Relaxed structures: Rh3IrAl4

Biaxial strain was applied to Rh3IrAl4 in the (110) plane. Positive strain is tensile. The atoms and the rest of the lattice relaxed, so that the only stress is the imposed one.

Rh3IrAl4 (P4/mmm), -2% biaxial strain in the (110) plane, relaxed in r2SCAN (our DFT code):
{"group": "Cmmm", "cell": {"a": 4.13, "b": 4.276, "c": 11.701}, "sites": [["Al", "4l", 0, 0.5, 0.1271], ["Al", "4l", 0, 0.5, 0.3757], ["Ir", "2a", 0, 0, 0], ["Rh", "2d", 0, 0, 0.5], ["Rh", "4k", 0, 0, 0.251]]}

Rh3IrAl4 (P4/mmm), -2% biaxial strain in the (110) plane, relaxed in PBEsol (our DFT code):
{"group": "Cmmm", "cell": {"a": 4.123, "b": 4.27, "c": 11.679}, "sites": [["Al", "4l", 0, 0.5, 0.1272], ["Al", "4l", 0, 0.5, 0.3757], ["Ir", "2a", 0, 0, 0], ["Rh", "2d", 0, 0, 0.5], ["Rh", "4k", 0, 0, 0.251]]}

Rh3IrAl4 (P4/mmm), -2% biaxial strain in the (110) plane, relaxed in HSE06 (our DFT code):
{"group": "Cmmm", "cell": {"a": 4.117, "b": 4.262, "c": 11.664}, "sites": [["Al", "4l", 0, 0.5, 0.1273], ["Al", "4l", 0, 0.5, 0.3758], ["Ir", "2a", 0, 0, 0], ["Rh", "2d", 0, 0, 0.5], ["Rh", "4k", 0, 0, 0.2511]]}

Rh3IrAl4 (P4/mmm), -1% biaxial strain in the (110) plane, relaxed in r2SCAN (our DFT code):
{"group": "Cmmm", "cell": {"a": 4.172, "b": 4.245, "c": 11.821}, "sites": [["Al", "4l", 0, 0.5, 0.127], ["Al", "4l", 0, 0.5, 0.3757], ["Ir", "2a", 0, 0, 0], ["Rh", "2d", 0, 0, 0.5], ["Rh", "4k", 0, 0, 0.2509]]}

Rh3IrAl4 (P4/mmm), -1% biaxial strain in the (110) plane, relaxed in PBEsol (our DFT code):
{"group": "Cmmm", "cell": {"a": 4.165, "b": 4.239, "c": 11.798}, "sites": [["Al", "4l", 0, 0.5, 0.1271], ["Al", "4l", 0, 0.5, 0.3756], ["Ir", "2a", 0, 0, 0], ["Rh", "2d", 0, 0, 0.5], ["Rh", "4k", 0, 0, 0.2509]]}

Rh3IrAl4 (P4/mmm), -1% biaxial strain in the (110) plane, relaxed in HSE06 (our DFT code):
{"group": "Cmmm", "cell": {"a": 4.159, "b": 4.232, "c": 11.783}, "sites": [["Al", "4l", 0, 0.5, 0.1271], ["Al", "4l", 0, 0.5, 0.3758], ["Ir", "2a", 0, 0, 0], ["Rh", "2d", 0, 0, 0.5], ["Rh", "4k", 0, 0, 0.251]]}

Rh3IrAl4 (P4/mmm), +1% biaxial strain in the (110) plane, relaxed in r2SCAN (our DFT code):
{"group": "Cmmm", "cell": {"a": 4.183, "b": 4.256, "c": 12.059}, "sites": [["Al", "4l", 0, 0.5, 0.1267], ["Al", "4l", 0, 0.5, 0.3756], ["Ir", "2a", 0, 0, 0], ["Rh", "2d", 0, 0, 0.5], ["Rh", "4k", 0, 0, 0.2507]]}

Rh3IrAl4 (P4/mmm), +1% biaxial strain in the (110) plane, relaxed in PBEsol (our DFT code):
{"group": "Cmmm", "cell": {"a": 4.175, "b": 4.249, "c": 12.036}, "sites": [["Al", "4l", 0, 0.5, 0.1269], ["Al", "4l", 0, 0.5, 0.3755], ["Ir", "2a", 0, 0, 0], ["Rh", "2d", 0, 0, 0.5], ["Rh", "4k", 0, 0, 0.2508]]}

Rh3IrAl4 (P4/mmm), +1% biaxial strain in the (110) plane, relaxed in HSE06 (our DFT code):
{"group": "Cmmm", "cell": {"a": 4.171, "b": 4.243, "c": 12.021}, "sites": [["Al", "4l", 0, 0.5, 0.1268], ["Al", "4l", 0, 0.5, 0.3758], ["Ir", "2a", 0, 0, 0], ["Rh", "2d", 0, 0, 0.5], ["Rh", "4k", 0, 0, 0.2508]]}

Rh3IrAl4 (P4/mmm), +2% biaxial strain in the (110) plane, relaxed in r2SCAN (our DFT code):
{"group": "Cmmm", "cell": {"a": 4.151, "b": 4.298, "c": 12.179}, "sites": [["Al", "4l", 0, 0.5, 0.1265], ["Al", "4l", 0, 0.5, 0.3755], ["Ir", "2a", 0, 0, 0], ["Rh", "2d", 0, 0, 0.5], ["Rh", "4k", 0, 0, 0.2507]]}

Rh3IrAl4 (P4/mmm), +2% biaxial strain in the (110) plane, relaxed in PBEsol (our DFT code):
{"group": "Cmmm", "cell": {"a": 4.142, "b": 4.291, "c": 12.155}, "sites": [["Al", "4l", 0, 0.5, 0.1267], ["Al", "4l", 0, 0.5, 0.3755], ["Ir", "2a", 0, 0, 0], ["Rh", "2d", 0, 0, 0.5], ["Rh", "4k", 0, 0, 0.2507]]}

Rh3IrAl4 (P4/mmm), +2% biaxial strain in the (110) plane, relaxed in LAK (VASP):
{"group": "Cmmm", "cell": {"a": 4.188, "b": 4.332, "c": 12.281}, "sites": [["Al", "4l", 0, 0.5, 0.1251], ["Al", "4l", 0, 0.5, 0.3752], ["Ir", "2a", 0, 0, 0], ["Rh", "2d", 0, 0, 0.5], ["Rh", "4k", 0, 0, 0.25]]}

Rh3IrAl4 (P4/mmm), +2% biaxial strain in the (110) plane, relaxed in HSE06 (our DFT code):
{"group": "Cmmm", "cell": {"a": 4.141, "b": 4.285, "c": 12.14}, "sites": [["Al", "4l", 0, 0.5, 0.1267], ["Al", "4l", 0, 0.5, 0.3757], ["Ir", "2a", 0, 0, 0], ["Rh", "2d", 0, 0, 0.5], ["Rh", "4k", 0, 0, 0.2507]]}

Rh3IrAl4 (P4/mmm), +2% biaxial strain in the (110) plane, other dimensions held, relaxed in r2SCAN (our DFT code):
{"group": "Cmmm", "cell": {"a": 4.214, "b": 4.298, "c": 12.179}, "sites": [["Al", "4l", 0, 0.5, 0.1264], ["Al", "4l", 0, 0.5, 0.3755], ["Ir", "2a", 0, 0, 0], ["Rh", "2d", 0, 0, 0.5], ["Rh", "4k", 0, 0, 0.2506]]}

Rh3IrAl4 (P4/mmm), +2% biaxial strain in the (110) plane, other dimensions held, relaxed in PBEsol (our DFT code):
{"group": "Cmmm", "cell": {"a": 4.207, "b": 4.291, "c": 12.155}, "sites": [["Al", "4l", 0, 0.5, 0.1266], ["Al", "4l", 0, 0.5, 0.3755], ["Ir", "2a", 0, 0, 0], ["Rh", "2d", 0, 0, 0.5], ["Rh", "4k", 0, 0, 0.2506]]}

Rh3IrAl4 (P4/mmm), +2% biaxial strain in the (110) plane, other dimensions held, relaxed in HSE06 (our DFT code):
{"group": "Cmmm", "cell": {"a": 4.201, "b": 4.285, "c": 12.14}, "sites": [["Al", "4l", 0, 0.5, 0.1266], ["Al", "4l", 0, 0.5, 0.3757], ["Ir", "2a", 0, 0, 0], ["Rh", "2d", 0, 0, 0.5], ["Rh", "4k", 0, 0, 0.2506]]}
